Relaxed structures: W2V2S5Te3

Biaxial strain was applied to W2V2S5Te3 in the (100) plane. Positive strain is tensile. Indices refer to the conventional cell of the ordered crystal (Pm). The atoms and the rest of the lattice relaxed, so that the only stress is the imposed one.

W2V2S5Te3 (Pm), relaxed in rev-vdW-DF2 (Quantum ESPRESSO):
{"group": "Pm", "cell": {"a": 5.711, "b": 3.287, "c": 13.292, "beta": 92.77}, "sites": [["S", "1a", 0.3589, 0, 0.6376], ["S", "1a", 0.6304, 0, 0.1495], ["S", "1a", 0.6543, 0, 0.3741], ["S", "1b", 0.1408, 0.5, 0.3672], ["S", "1b", 0.8673, 0.5, 0.849], ["Te", "1a", 0.3891, 0, 0.8942], ["Te", "1b", 0.1112, 0.5, 0.1169], ["Te", "1b", 0.8484, 0.5, 0.5971], ["V", "1a", 0.6977, 0, 0.7465], ["V", "1b", 0.7896, 0.5, 0.2617], ["W", "1a", 0.3151, 0, 0.261], ["W", "1b", 0.1973, 0.5, 0.7452]]}

W2V2S5Te3 (Pm), -0.75% biaxial strain in the (100) plane, relaxed in r2SCAN+D3(BJ) (VASP):
{"group": "Pm", "cell": {"a": 5.719, "b": 3.262, "c": 13.177, "beta": 92.41}, "sites": [["S", "1a", 0.3597, 0, 0.638], ["S", "1a", 0.6331, 0, 0.1489], ["S", "1a", 0.6535, 0, 0.3742], ["S", "1b", 0.1403, 0.5, 0.3666], ["S", "1b", 0.8648, 0.5, 0.8495], ["Te", "1a", 0.3852, 0, 0.8926], ["Te", "1b", 0.1148, 0.5, 0.1181], ["Te", "1b", 0.8493, 0.5, 0.598], ["V", "1a", 0.6976, 0, 0.7465], ["V", "1b", 0.7894, 0.5, 0.2615], ["W", "1a", 0.318, 0, 0.2608], ["W", "1b", 0.1944, 0.5, 0.7454]]}

W2V2S5Te3 (Pm), -0.75% biaxial strain in the (100) plane, relaxed in rev-vdW-DF2 (Quantum ESPRESSO):
{"group": "Pm", "cell": {"a": 5.723, "b": 3.262, "c": 13.191, "beta": 92.61}, "sites": [["S", "1a", 0.3599, 0, 0.6364], ["S", "1a", 0.6309, 0, 0.1485], ["S", "1a", 0.6531, 0, 0.3749], ["S", "1b", 0.14, 0.5, 0.3682], ["S", "1b", 0.8672, 0.5, 0.8505], ["Te", "1a", 0.389, 0, 0.8954], ["Te", "1b", 0.1112, 0.5, 0.1157], ["Te", "1b", 0.8495, 0.5, 0.596], ["V", "1a", 0.6971, 0, 0.7466], ["V", "1b", 0.79, 0.5, 0.2617], ["W", "1a", 0.3152, 0, 0.261], ["W", "1b", 0.1968, 0.5, 0.7452]]}

W2V2S5Te3 (Pm), -1.5% biaxial strain in the (100) plane, relaxed in r2SCAN+D3(BJ) (VASP):
{"group": "Pm", "cell": {"a": 5.731, "b": 3.238, "c": 13.078, "beta": 92.28}, "sites": [["S", "1a", 0.3596, 0, 0.6368], ["S", "1a", 0.6342, 0, 0.1478], ["S", "1a", 0.6533, 0, 0.3749], ["S", "1b", 0.1404, 0.5, 0.3676], ["S", "1b", 0.8639, 0.5, 0.851], ["Te", "1a", 0.3847, 0, 0.8938], ["Te", "1b", 0.1155, 0.5, 0.1169], ["Te", "1b", 0.8497, 0.5, 0.5969], ["V", "1a", 0.6961, 0, 0.7467], ["V", "1b", 0.7906, 0.5, 0.2614], ["W", "1a", 0.3189, 0, 0.2607], ["W", "1b", 0.1931, 0.5, 0.7453]]}

W2V2S5Te3 (Pm), -1.5% biaxial strain in the (100) plane, relaxed in rev-vdW-DF2 (Quantum ESPRESSO):
{"group": "Pm", "cell": {"a": 5.735, "b": 3.238, "c": 13.092, "beta": 92.48}, "sites": [["S", "1a", 0.3599, 0, 0.6351], ["S", "1a", 0.6319, 0, 0.1475], ["S", "1a", 0.6529, 0, 0.3757], ["S", "1b", 0.14, 0.5, 0.3692], ["S", "1b", 0.8665, 0.5, 0.852], ["Te", "1a", 0.3885, 0, 0.8965], ["Te", "1b", 0.1118, 0.5, 0.1146], ["Te", "1b", 0.8497, 0.5, 0.5949], ["V", "1a", 0.6959, 0, 0.7468], ["V", "1b", 0.7912, 0.5, 0.2616], ["W", "1a", 0.3162, 0, 0.2609], ["W", "1b", 0.1954, 0.5, 0.7451]]}

W2V2S5Te3 (Pm), -2.25% biaxial strain in the (100) plane, relaxed in r2SCAN+D3(BJ) (VASP):
{"group": "Pm", "cell": {"a": 5.742, "b": 3.213, "c": 12.978, "beta": 92.14}, "sites": [["S", "1a", 0.3597, 0, 0.6356], ["S", "1a", 0.6353, 0, 0.1467], ["S", "1a", 0.6531, 0, 0.3757], ["S", "1b", 0.1404, 0.5, 0.3686], ["S", "1b", 0.8631, 0.5, 0.8526], ["Te", "1a", 0.3842, 0, 0.895], ["Te", "1b", 0.1161, 0.5, 0.1158], ["Te", "1b", 0.85, 0.5, 0.5958], ["V", "1a", 0.6948, 0, 0.7469], ["V", "1b", 0.7917, 0.5, 0.2613], ["W", "1a", 0.3198, 0, 0.2606], ["W", "1b", 0.1918, 0.5, 0.7453]]}

W2V2S5Te3 (Pm), -2.25% biaxial strain in the (100) plane, relaxed in rev-vdW-DF2 (Quantum ESPRESSO):
{"group": "Pm", "cell": {"a": 5.748, "b": 3.213, "c": 12.992, "beta": 92.36}, "sites": [["S", "1a", 0.3601, 0, 0.6338], ["S", "1a", 0.6328, 0, 0.1465], ["S", "1a", 0.6524, 0, 0.3766], ["S", "1b", 0.14, 0.5, 0.3703], ["S", "1b", 0.8659, 0.5, 0.8534], ["Te", "1a", 0.3882, 0, 0.8977], ["Te", "1b", 0.1121, 0.5, 0.1134], ["Te", "1b", 0.85, 0.5, 0.594], ["V", "1a", 0.6947, 0, 0.7469], ["V", "1b", 0.7921, 0.5, 0.2615], ["W", "1a", 0.3171, 0, 0.2609], ["W", "1b", 0.1944, 0.5, 0.7451]]}

W2V2S5Te3 (Pm), -2.25% biaxial strain in the (100) plane, other dimensions held, relaxed in r2SCAN+D3(BJ) (VASP):
{"group": "Pm", "cell": {"a": 5.707, "b": 3.213, "c": 12.978, "beta": 92.49}, "sites": [["S", "1a", 0.3568, 0, 0.6351], ["S", "1a", 0.6353, 0, 0.1467], ["S", "1a", 0.6562, 0, 0.3759], ["S", "1b", 0.1433, 0.5, 0.3693], ["S", "1b", 0.8631, 0.5, 0.8527], ["Te", "1a", 0.3849, 0, 0.8953], ["Te", "1b", 0.1155, 0.5, 0.1155], ["Te", "1b", 0.8466, 0.5, 0.5955], ["V", "1a", 0.6937, 0, 0.7468], ["V", "1b", 0.7934, 0.5, 0.2614], ["W", "1a", 0.3203, 0, 0.2607], ["W", "1b", 0.191, 0.5, 0.7452]]}

W2V2S5Te3 (Pm), -2.25% biaxial strain in the (100) plane, other dimensions held, relaxed in rev-vdW-DF2 (Quantum ESPRESSO):
{"group": "Pm", "cell": {"a": 5.71, "b": 3.213, "c": 12.992, "beta": 92.7}, "sites": [["S", "1a", 0.3578, 0, 0.6332], ["S", "1a", 0.6323, 0, 0.1466], ["S", "1a", 0.6549, 0, 0.3768], ["S", "1b", 0.1425, 0.5, 0.3711], ["S", "1b", 0.8666, 0.5, 0.8535], ["Te", "1a", 0.3894, 0, 0.898], ["Te", "1b", 0.111, 0.5, 0.1129], ["Te", "1b", 0.8471, 0.5, 0.5936], ["V", "1a", 0.6941, 0, 0.7468], ["V", "1b", 0.7935, 0.5, 0.2617], ["W", "1a", 0.3167, 0, 0.261], ["W", "1b", 0.1943, 0.5, 0.7449]]}
